Relaxed structures: Ti2Mo2CN3

Films of Ti2Mo2CN3 with (100) faces were cut to different thicknesses. Each has the bulk's composition, and bare surfaces. Indices refer to the conventional cell of the ordered crystal (Imm2). The in-plane lattice was held at the bulk's, and all atoms relaxed.

The (100) surface of Ti2Mo2CN3 (Imm2), 4.3 Å film, relaxed in PBEsol (VASP):
24
Lattice="4.9671 0 0 0 11.0228 0 0 0 15.8668" pbc="T T F"
C 4.064 0 6.53
Ti 2.502 1.36 6.601
N 0.996 2.772 6.585
N 3.936 5.511 6.597
N 0.996 8.251 6.585
Ti 2.502 9.663 6.601
Mo 2.447 4.108 6.664
Mo 2.447 6.915 6.664
N 1.72 0 7.933
Mo 0.002 1.358 7.933
N 3.333 2.713 7.933
Ti 4.92 4.13 7.933
C 1.595 5.511 7.933
Ti 4.92 6.893 7.933
N 3.333 8.31 7.933
Mo 0.002 9.665 7.933
Mo 2.447 4.108 9.202
Mo 2.447 6.915 9.202
C 4.064 0 9.337
Ti 2.502 1.36 9.266
N 0.996 2.772 9.281
N 3.936 5.511 9.27
N 0.996 8.251 9.281
Ti 2.502 9.663 9.266

The (100) surface of Ti2Mo2CN3 (Imm2), 5.7 Å film, relaxed in PBEsol (VASP):
32
Lattice="4.9671 0 0 0 11.0228 0 0 0 17.3002" pbc="T T F"
C 4.034 0 6.574
N 0.998 2.754 6.619
N 3.952 5.511 6.62
N 0.998 8.269 6.619
Ti 2.498 1.353 6.707
Ti 2.498 9.67 6.707
Mo 2.46 4.109 6.767
Mo 2.46 6.913 6.767
Ti 4.934 4.135 7.732
Ti 4.934 6.888 7.732
N 1.667 0 7.904
Mo 0.006 1.381 7.88
N 3.35 2.692 7.908
C 1.592 5.511 7.902
N 3.35 8.331 7.908
Mo 0.006 9.642 7.88
C 4.076 0 9.398
N 0.866 2.819 9.392
Mo 2.489 4.131 9.42
N 4.151 5.511 9.396
Mo 2.489 6.892 9.42
N 0.866 8.204 9.392
Ti 2.451 1.377 9.568
Ti 2.451 9.646 9.568
Mo 4.944 1.402 10.533
Mo 4.944 9.621 10.533
Ti 0.015 4.158 10.593
Ti 0.015 6.865 10.593
N 1.468 0 10.68
N 3.482 2.757 10.682
C 1.55 5.511 10.726
N 3.482 8.265 10.682

The (100) surface of Ti2Mo2CN3 (Imm2), 7.2 Å film, relaxed in PBEsol (VASP):
40
Lattice="4.9671 0 0 0 11.0228 0 0 0 18.7336" pbc="T T F"
C 4.044 0 6.537
N 0.994 2.792 6.605
N 0.994 8.231 6.605
Ti 2.506 1.367 6.653
Mo 2.424 4.136 6.662
N 3.967 5.511 6.651
Mo 2.424 6.886 6.662
Ti 2.506 9.656 6.653
Ti 4.912 4.147 7.835
Ti 4.912 6.876 7.835
N 1.696 0 7.91
Mo 0.01 1.382 7.874
N 3.333 2.73 7.91
C 1.614 5.511 7.905
N 3.333 8.293 7.91
Mo 0.01 9.641 7.874
C 4.202 0 9.367
Ti 2.51 1.353 9.367
N 0.83 2.789 9.367
Mo 2.486 4.102 9.367
N 4.133 5.511 9.367
Mo 2.486 6.921 9.367
N 0.83 8.234 9.367
Ti 2.51 9.67 9.367
N 1.696 0 10.823
N 3.333 2.73 10.824
C 1.614 5.511 10.829
N 3.333 8.293 10.824
Mo 0.01 1.382 10.859
Ti 4.912 4.147 10.899
Ti 4.912 6.876 10.899
Mo 0.01 9.641 10.859
Ti 2.506 1.367 12.08
N 0.994 2.792 12.129
Mo 2.424 4.136 12.072
N 3.967 5.511 12.082
Mo 2.424 6.886 12.072
N 0.994 8.231 12.129
Ti 2.506 9.656 12.08
C 4.044 0 12.197
